Crystal record: NaSnCl3 (Pm)

This crystal was modelled from AgSnCl3 (P1) by replacing Ag by Cu, then replacing Cu by Na.

How was it computed?
The geometry is from HSE06 (VASP, 520 eV cutoff) under symmetry constraints. Values from r2SCAN (VASP), the machine-learned potential SevenNet-l3i5 and SCAN (VASP) follow a separate relaxation.

Computing times, on virtual CPUs of a shared Intel Xeon server
Method | k-points | One run
HSE06 (VASP) | 4×3×3 | 4.6 min on 4 CPUs
r2SCAN (VASP) | 7×5×5 | 4.1 min on 2 CPUs
SCAN (VASP) | 7×5×5 | 5.7 min on 2 CPUs
RS-DDH (VASP) | 4×3×3 | 1.7 min on 6 CPUs
SevenNet-l3i5 | n/a | under 1 s on 1 CPU
One run is the wall time to compute the 5-atom cell from scratch, at fixed geometry with those k-points, plus any analysis of its bands, orbitals and charges, which differs between methods. One run of RS-DDH (VASP) leaves out the run for its permittivity. Semilocal runs correct the energies, forces and stresses of HSE06 (VASP) for a coarse k-mesh, and a single run's time leaves them out.

The cell's proportions changed by 25% as it relaxed. The HSE06 k-mesh is coarse, which can put its gap about 0.05 eV off.

Where are the atoms?
The crystal is monoclinic (Pm). Its primitive cell in fractional coordinates:
a, b, c = 4.319, 5.684, 7.061 Å; α, β, γ = 75.58°, 90°, 90°
Cl 0.9454 0.4924 0.0831
Cl 0.4454 0.9693 0.2365
Cl 0.9454 0.14 0.6046
Na 0.9454 0.0158 0.997
Sn 0.4454 0.3565 0.3609

Na has 5 Cl at 2.68 to 2.92 Å; Sn has 6 Cl at 2.57 to 3.37 Å.

What does the calculation predict?
Property | HSE06 | r2SCAN | SevenNet-l3i5 | SCAN
Band gap (eV) | 3.92 | 3.44 | n/a | 3.36
Formation energy (eV/atom) | −1.352 | −1.465 | −1.349 | −1.465
Volume per atom (Å³) | 33.58 | 32.65 | 34.11 | 32.05
Harmonic-mean electron mass (m_e) | n/a | 0.882 | n/a | n/a
Harmonic-mean hole mass (m_e) | n/a | 1.94 | n/a | n/a
Highest TO phonon at Γ (cm⁻¹) | n/a | n/a | 202 | n/a

In HSE06 the gap is indirect. The hybrid RS-DDH in the program VASP disagrees on the band gap, giving 5.13 eV. LDA in the program GPAW disagrees on the harmonic-mean hole mass, giving 1.43 m_e.

What is known of its stability?
At 0 K, PBEsol in the program VASP finds a vibration that is very soft or unstable.